Relaxed structures: MgGa2O4

One point defect at a time was put into MgGa2O4: Mg vacancy; Mg-on-Ga antisite; O interstitial. The perfect cell has 28 atoms. Its lattice was held, and the atoms relaxed.

A neutral Mg vacancy in MgGa2O4 (Fd-3m), 28-atom cell, spin-polarized, relaxed in PBEsol (Quantum ESPRESSO):
{"group": "P-4m2", "cell": {"a": 5.914, "c": 8.363}, "sites": [["Ga", "4j", 0, 0.2517, 0.6229], ["Ga", "4k", 0.2574, 0.5, 0.8737], ["Mg", "1c", 0.5, 0.5, 0.5], ["Mg", "2g", 0, 0.5, 0.2454], ["O", "4j", 0, 0.2264, 0.3839], ["O", "4j", 0, 0.2927, 0.8603], ["O", "4k", 0.2289, 0.5, 0.6321], ["O", "4k", 0.2745, 0.5, 0.1146]]}

A neutral Mg-on-Ga antisite in MgGa2O4 (Fd-3m), 28-atom cell, relaxed in PBEsol (Quantum ESPRESSO):
{"group": "P2/m", "cell": {"a": 5.914, "b": 5.914, "c": 8.363, "beta": 90.0}, "sites": [["Ga", "1b", 0, 0.5, 0], ["Ga", "1c", 0, 0, 0.5], ["Ga", "1e", 0.5, 0.5, 0], ["Ga", "4o", 0.2497, 0.2485, 0.7493], ["Mg", "1g", 0.5, 0, 0.5], ["Mg", "2m", 0.2537, 0, 0.123], ["Mg", "2n", 0.2456, 0.5, 0.3764], ["O", "2m", 0.0183, 0, 0.741], ["O", "2m", 0.4718, 0, 0.7474], ["O", "2n", 0.0222, 0.5, 0.7639], ["O", "2n", 0.4792, 0.5, 0.7604], ["O", "4o", 0.2409, 0.2326, 0.5141], ["O", "4o", 0.25, 0.2739, 0.9891]]}

A neutral O interstitial in MgGa2O4 (Fd-3m), 28-atom cell, relaxed in PBEsol (Quantum ESPRESSO):
29
Lattice="4.1815 -4.1815 0 4.1815 4.1815 0 0 0 8.3631" pbc="T T T"
Mg 0.04 -0.008 0.011
O 2.543 0.874 0.751
Ga 3.076 -1.094 1.025
O 5.037 -0.893 0.955
O 3.069 -3.069 1.141
Ga 5.314 1.042 1.091
O 5.304 2.994 1.163
O 3.54 1.195 1.797
Mg 6.144 -1.921 2.217
O 3.04 -1.131 3.028
Ga 3.149 -3.079 3.208
O 5.414 1.178 3.162
Ga 5.206 3.151 3.164
O 5.113 -3.195 3.27
O 7.392 -0.854 3.297
Mg 4.123 0.079 4.125
O 3.215 -3.168 5.202
Ga 5.186 -3.082 5.231
O 0.927 -0.908 5.162
O 5.281 -1.059 5.316
Ga 7.283 -0.964 5.257
O 3.013 1.202 5.298
Mg 6.204 2.101 6.291
O 5.255 -3.011 7.173
Ga 3.089 1.065 7.227
O 7.173 -1.104 7.252
Ga 5.173 -1.027 7.307
O 3.193 -0.946 7.391
O 5.037 0.996 7.48
